Relaxed structures: BaS

Biaxial strain was applied to BaS in the (001) plane. Positive strain is tensile. The atoms and the rest of the lattice relaxed, so that the only stress is the imposed one.

BaS (Fm-3m), +0.8% biaxial strain in the (001) plane, relaxed in PBEsol (GPAW):
{"group": "I4/mmm", "cell": {"a": 4.525, "c": 6.333}, "sites": [["Ba", "2a", 0, 0, 0], ["S", "2b", 0, 0, 0.5]]}

BaS (Fm-3m), +0.8% biaxial strain in the (001) plane, relaxed in PBE+D3(BJ) (SIESTA):
{"group": "I4/mmm", "cell": {"a": 4.549, "c": 6.367}, "sites": [["Ba", "2a", 0, 0, 0], ["S", "2b", 0, 0, 0.5]]}

BaS (Fm-3m), +1.6% biaxial strain in the (001) plane, relaxed in PBEsol (GPAW):
{"group": "I4/mmm", "cell": {"a": 4.561, "c": 6.317}, "sites": [["Ba", "2a", 0, 0, 0], ["S", "2b", 0, 0, 0.5]]}

BaS (Fm-3m), +1.6% biaxial strain in the (001) plane, relaxed in PBE+D3(BJ) (SIESTA):
{"group": "I4/mmm", "cell": {"a": 4.585, "c": 6.353}, "sites": [["Ba", "2a", 0, 0, 0], ["S", "2b", 0, 0, 0.5]]}

BaS (Fm-3m), +2.4% biaxial strain in the (001) plane, relaxed in PBEsol (GPAW):
{"group": "I4/mmm", "cell": {"a": 4.597, "c": 6.302}, "sites": [["Ba", "2a", 0, 0, 0], ["S", "2b", 0, 0, 0.5]]}

BaS (Fm-3m), +2.4% biaxial strain in the (001) plane, relaxed in PBE (VASP):
{"group": "I4/mmm", "cell": {"a": 4.653, "c": 6.368}, "sites": [["Ba", "2a", 0, 0, 0], ["S", "2b", 0, 0, 0.5]]}

BaS (Fm-3m), +2.4% biaxial strain in the (001) plane, relaxed in PBE+D3(BJ) (SIESTA):
{"group": "I4/mmm", "cell": {"a": 4.621, "c": 6.338}, "sites": [["Ba", "2a", 0, 0, 0], ["S", "2b", 0, 0, 0.5]]}

BaS (Fm-3m), +2.4% biaxial strain in the (001) plane, other dimensions held, relaxed in PBEsol (GPAW):
{"group": "I4/mmm", "cell": {"a": 4.597, "c": 6.349}, "sites": [["Ba", "2a", 0, 0, 0], ["S", "2b", 0, 0, 0.5]]}

BaS (Fm-3m), +2.4% biaxial strain in the (001) plane, other dimensions held, relaxed in PBE+D3(BJ) (SIESTA):
{"group": "I4/mmm", "cell": {"a": 4.621, "c": 6.382}, "sites": [["Ba", "2a", 0, 0, 0], ["S", "2b", 0, 0, 0.5]]}
